Crystal record: Ta2As2P (Cm)

This crystal was derived from Mo2P3 (P-6m2) by replacing 66.7% of the P by As in an ordered pattern, then rearranging the As and P atoms into a pattern of space group Cm, then replacing Mo by Ta.

How was it computed?
Structure relaxed by r2SCAN in our DFT code. Also run on that structure: the hybrid HSE06 (our DFT code). Relaxed separately: PBEsol (our DFT code) and the machine-learned potential PET-OMat-S.

Computing times, on virtual CPUs of a shared AMD EPYC server
Method | k-points | One run
r2SCAN (our DFT code) | 10×6×10 | 2.5 min on 4 CPUs
r2SCAN (VASP) | 10×6×10 | not given
PBEsol (our DFT code) | 10×6×10 | 2.6 min on 2 CPUs
rMS-RPBEl (VASP) | 10×6×10 | not given
r2SCAN+SOC (our DFT code) | 10×6×10 | 4.9 min on 6 CPUs
HSE06 (our DFT code) | 10×6×10 | 3 min on 16 CPUs
HSE12 (our DFT code) | 10×6×10 | 4.1 min on 16 CPUs
PET-OMat-S | n/a | under 1 s on 1 CPU
One run is the wall time to compute the 10-atom cell from scratch, at fixed geometry with those k-points, plus any analysis of its bands, orbitals and charges, which differs between methods.

The formation energy's elemental references include orthorhombic P. HSE06 tends to make a metal's bands too wide and its moments too large, so a GGA is often nearer to measurement. The density of states is a broadened average over interpolated bands, and can be 20% or more from the value at the Fermi level itself.

What does the calculation predict?
Formation energy (eV/atom): r2SCAN gives −0.504, PBEsol gives −0.471, PET-OMat-S gives −0.407
Volume per atom (Å³): r2SCAN gives 18.34, PBEsol gives 17.81, PET-OMat-S gives 18.37
Bulk modulus (GPa): PET-OMat-S gives 116
Density of states at E_F (states/eV per atom): r2SCAN gives 0.55, HSE06 gives 0.43, PBEsol gives 0.50

It has no band gap in r2SCAN, and the states at the Fermi level are mainly Ta d. It has none in HSE06 or HSE12 either.

What is known of its stability?
At 0 K, PET-OMat-S finds no imaginary vibration in a supercell of 80 atoms.

Where are the atoms?
Monoclinic, Cm (No. 8), with a = 18.575 Å, b = 3.462 Å, c = 6.027 Å, β = 108.8°
As 2a (0.0014, 0, 0.334), 2a (0.1793, 0, 0.510), 2a (0.6897, 0, 0.024), 2a (0.3142, 0, 0.649)
P 2a (0.4978, 0, 0.833), 2a (0.8211, 0, 0.154)
Ta 2a (0.0933, 0, 0.077), 2a (0.5928, 0, 0.612), 2a (0.4042, 0, 0.407), 2a (0.9062, 0, 0.905)